Orthorhombic Cd2NiH4 from first principles

Cd2NiH4 was derived from Mg2NiH4 (C2/m) by replacing Mg by Cd.

The DFT code relaxed the cell in PBEsol, with the DFT code's soft PAW datasets, plane waves to 420 eV, Gaussian smearing of 0.1 eV. A copy was also relaxed with the machine-learned potential PET-OMat-S and r2SCAN.

Computing times, on virtual CPUs of a shared Intel Xeon (Granite Rapids) server
Method | k-points | One run
PBEsol | 7×7×5 | 34 s on 1 CPU
r2SCAN | 7×7×5 | 43 s on 1 CPU
PET-OMat-S | n/a | under 1 s on 1 CPU
One run is the wall time to compute the 14-atom cell from scratch, at fixed geometry with those k-points, plus any analysis of its bands, orbitals and charges, which differs between methods.

A machine-learned potential finds that this structure, once disturbed, distorts and gains at least 59 meV per atom. The density of states is a broadened average over interpolated bands, and can be 20% or more from the value at the Fermi level itself. The properties listed below are for a state with no moment on Ni.

The crystal is orthorhombic (Cmmm). Its primitive cell in extended XYZ format, in Å:
14
Lattice="2.9494 -3.436 0.0137 2.9494 3.436 0.0137 -0.0317 0 6.8255" pbc="T T T"
H 2.949 1.919 0.014
H 2.949 -1.919 0.014
H 1.523 0 0.007
H 4.376 0 0.02
H 2.926 0 4.956
H 2.941 0 1.897
H 1.395 0 3.419
H 4.472 0 3.434
Cd 1.466 -1.718 1.823
Cd 1.466 1.718 1.823
Cd 1.451 -1.718 5.016
Cd 1.451 1.718 5.016
Ni 0 0 0
Ni 2.934 0 3.426

Property | Method and value
Formation energy (eV/atom) | PBEsol gives 0.104, PET-OMat-S gives 0.160, r2SCAN gives 0.139
Volume per atom (Å³) | PBEsol gives 9.88, PET-OMat-S gives 10.59, r2SCAN gives 10.26
Density of states within 0.4 eV of E_F (states/eV per atom) | PBEsol gives 0.11, r2SCAN gives 0.10

It has no band gap in PBEsol.

At 0 K, PET-OMat-S finds it unstable, with imaginary vibration at the zone centre (down to 508i cm⁻¹). In PBEsol it is unstable against its elements.